Relaxed structures: ScSb3Se6

The Sc and Sb atoms of ScSb3Se6 were arranged in different patterns on the sites that they share. All patterns used one cell of 20 atoms with 8 of these sites, and the atoms and the lattice relaxed.

ScSb3Se6 (R3m), R3m order with 17% unlike pairs, relaxed in r2SCAN+rVV10 (VASP):
{"group": "R3m", "cell": {"a": 3.986, "c": 57.785}, "sites": [["Sb", "3a", 0, 0, 0.1977], ["Sb", "3a", 0, 0, 0.3012], ["Sb", "3a", 0, 0, 0.7], ["Sc", "3a", 0, 0, 0.8008], ["Se", "3a", 0, 0, 0], ["Se", "3a", 0, 0, 0.1118], ["Se", "3a", 0, 0, 0.3935], ["Se", "3a", 0, 0, 0.4968], ["Se", "3a", 0, 0, 0.6071], ["Se", "3a", 0, 0, 0.8909]]}

ScSb3Se6 (R3m), R3m order with 17% unlike pairs, relaxed in rev-vdW-DF2 (VASP):
{"group": "R3m", "cell": {"a": 4.0, "c": 57.153}, "sites": [["Sb", "3a", 0, 0, 0.1984], ["Sb", "3a", 0, 0, 0.3004], ["Sb", "3a", 0, 0, 0.7004], ["Sc", "3a", 0, 0, 0.8007], ["Se", "3a", 0, 0, 0.1113], ["Se", "3a", 0, 0, 0.3945], ["Se", "3a", 0, 0, 0.4967], ["Se", "3a", 0, 0, 0.6056], ["Se", "3a", 0, 0, 0.8923], ["Se", "3a", 0, 0, 0.9997]]}

ScSb3Se6 (R-3m), relaxed in rev-vdW-DF2 (VASP):
{"group": "R-3m", "cell": {"a": 4.002, "c": 114.764}, "sites": [["Sb", "6c", 0, 0, 0.0254], ["Sb", "6c", 0, 0, 0.2748], ["Sb", "6c", 0, 0, 0.4742], ["Sc", "6c", 0, 0, 0.2243], ["Se", "6c", 0, 0, 0.0724], ["Se", "6c", 0, 0, 0.1238], ["Se", "6c", 0, 0, 0.1788], ["Se", "6c", 0, 0, 0.3219], ["Se", "6c", 0, 0, 0.3752], ["Se", "6c", 0, 0, 0.4312]]}

ScSb3Se6 (R-3m), R3m order with 0% unlike pairs, relaxed in r2SCAN+rVV10 (VASP):
{"group": "R-3m", "cell": {"a": 3.983, "c": 115.863}, "sites": [["Sb", "6c", 0, 0, 0.1007], ["Sb", "6c", 0, 0, 0.3497], ["Sb", "6c", 0, 0, 0.4014], ["Sc", "6c", 0, 0, 0.1516], ["Se", "3a", 0, 0, 0], ["Se", "3b", 0, 0, 0.5], ["Se", "6c", 0, 0, 0.0545], ["Se", "6c", 0, 0, 0.1928], ["Se", "6c", 0, 0, 0.249], ["Se", "6c", 0, 0, 0.3035], ["Se", "6c", 0, 0, 0.4475]]}

ScSb3Se6 (R-3m), R3m order with 0% unlike pairs, relaxed in rev-vdW-DF2 (VASP):
{"group": "R-3m", "cell": {"a": 3.997, "c": 114.563}, "sites": [["Sb", "6c", 0, 0, 0.0991], ["Sb", "6c", 0, 0, 0.1501], ["Sb", "6c", 0, 0, 0.3992], ["Sc", "6c", 0, 0, 0.3485], ["Se", "3a", 0, 0, 0], ["Se", "3b", 0, 0, 0.5], ["Se", "6c", 0, 0, 0.0521], ["Se", "6c", 0, 0, 0.1972], ["Se", "6c", 0, 0, 0.2508], ["Se", "6c", 0, 0, 0.307], ["Se", "6c", 0, 0, 0.4464]]}
